Relaxed structures: Si3N4

One point defect at a time was put into Si3N4: N vacancy (site 1 of 2); Si vacancy; N-on-Si antisite. The perfect cell has 28 atoms. Its lattice was held, and the atoms relaxed.

A neutral N-on-Si antisite in Si3N4 (P63/m), 28-atom cell, spin-polarized, relaxed in PBE (VASP):
28
Lattice="0 0 5.8506 7.6607 0 0 -3.8304 6.6344 0" pbc="T T T"
N -1.384 6.474 0.639
Si 5.169 1.163 0.722
Si 2.219 1.527 0.729
N -1.047 2.16 0.717
Si 4.092 3.972 0.73
N 3.821 2.259 0.75
N 2.457 4.681 0.762
N 5.207 0.222 2.194
N 1.363 2.031 2.194
Si -0.271 2.603 2.194
N -0.196 4.428 2.194
N 5.075 4.388 2.194
Si 1.569 5.147 2.194
N -1.325 5.174 2.194
N 3.821 2.259 3.638
N 2.457 4.681 3.626
Si 5.169 1.163 3.666
Si 2.219 1.527 3.659
N -1.047 2.16 3.671
Si 4.092 3.972 3.658
N -1.384 6.474 3.749
N 5.246 0.206 5.119
N 1.392 2.049 5.119
Si -0.214 2.687 5.119
N 0.012 4.414 5.119
N 4.872 4.455 5.119
Si 1.612 5.108 5.119
Si -1.373 5.501 5.119
